Relaxed structures: MgScNiCu

In MgScNiCu, every Sc atom was replaced by Ti or Y. Each began in the structure of MgScNiCu, and the atoms and the lattice relaxed within its symmetry.

MgScNiCu (F-43m), relaxed in LDA (GPAW):
{"group": "F-43m", "cell": {"a": 6.133}, "sites": [["Cu", "4d", 0.25, 0.25, 0.75], ["Mg", "4b", 0, 0, 0.5], ["Ni", "4c", 0.25, 0.25, 0.25], ["Sc", "4a", 0, 0, 0]]}

MgScNiCu (F-43m), relaxed in SCAN (GPAW):
{"group": "F-43m", "cell": {"a": 6.237}, "sites": [["Cu", "4d", 0.25, 0.25, 0.75], ["Mg", "4b", 0, 0, 0.5], ["Ni", "4c", 0.25, 0.25, 0.25], ["Sc", "4a", 0, 0, 0]]}

MgTiNiCu (F-43m), relaxed in PBEsol (our DFT code):
{"group": "F-43m", "cell": {"a": 6.024}, "sites": [["Cu", "4d", 0.25, 0.25, 0.75], ["Mg", "4b", 0, 0, 0.5], ["Ni", "4c", 0.25, 0.25, 0.25], ["Ti", "4a", 0, 0, 0]]}

MgTiNiCu (F-43m), relaxed in LDA (GPAW):
{"group": "F-43m", "cell": {"a": 5.947}, "sites": [["Cu", "4d", 0.25, 0.25, 0.75], ["Mg", "4b", 0, 0, 0.5], ["Ni", "4c", 0.25, 0.25, 0.25], ["Ti", "4a", 0, 0, 0]]}

MgTiNiCu (F-43m), relaxed in SCAN (GPAW):
{"group": "F-43m", "cell": {"a": 6.026}, "sites": [["Cu", "4d", 0.25, 0.25, 0.75], ["Mg", "4b", 0, 0, 0.5], ["Ni", "4c", 0.25, 0.25, 0.25], ["Ti", "4a", 0, 0, 0]]}

MgYNiCu (F-43m), relaxed in LDA (GPAW):
{"group": "F-43m", "cell": {"a": 6.386}, "sites": [["Cu", "4d", 0.25, 0.25, 0.75], ["Mg", "4b", 0, 0, 0.5], ["Ni", "4c", 0.25, 0.25, 0.25], ["Y", "4a", 0, 0, 0]]}

MgYNiCu (F-43m), relaxed in SCAN (GPAW):
{"group": "F-43m", "cell": {"a": 6.501}, "sites": [["Cu", "4d", 0.25, 0.25, 0.75], ["Mg", "4b", 0, 0, 0.5], ["Ni", "4c", 0.25, 0.25, 0.25], ["Y", "4a", 0, 0, 0]]}

MgYNiCu (F-43m), held on the lattice of MgScNiCu, spin-polarized, relaxed in r2SCAN (our DFT code):
{"group": "F-43m", "cell": {"a": 6.257}, "sites": [["Cu", "4d", 0.25, 0.25, 0.75], ["Mg", "4b", 0, 0, 0.5], ["Ni", "4c", 0.25, 0.25, 0.25], ["Y", "4a", 0, 0, 0]]}

MgYNiCu (F-43m), held on the lattice of MgScNiCu, spin-polarized, relaxed in PBEsol (our DFT code):
{"group": "F-43m", "cell": {"a": 6.221}, "sites": [["Cu", "4d", 0.25, 0.25, 0.75], ["Mg", "4b", 0, 0, 0.5], ["Ni", "4c", 0.25, 0.25, 0.25], ["Y", "4a", 0, 0, 0]]}

MgYNiCu (F-43m), held on the lattice of MgScNiCu, spin-polarized, relaxed in LDA (GPAW):
{"group": "F-43m", "cell": {"a": 6.134}, "sites": [["Cu", "4d", 0.25, 0.25, 0.75], ["Mg", "4b", 0, 0, 0.5], ["Ni", "4c", 0.25, 0.25, 0.25], ["Y", "4a", 0, 0, 0]]}

MgYNiCu (F-43m), held on the lattice of MgScNiCu, spin-polarized, relaxed in SCAN (GPAW):
{"group": "F-43m", "cell": {"a": 6.237}, "sites": [["Cu", "4d", 0.25, 0.25, 0.75], ["Mg", "4b", 0, 0, 0.5], ["Ni", "4c", 0.25, 0.25, 0.25], ["Y", "4a", 0, 0, 0]]}
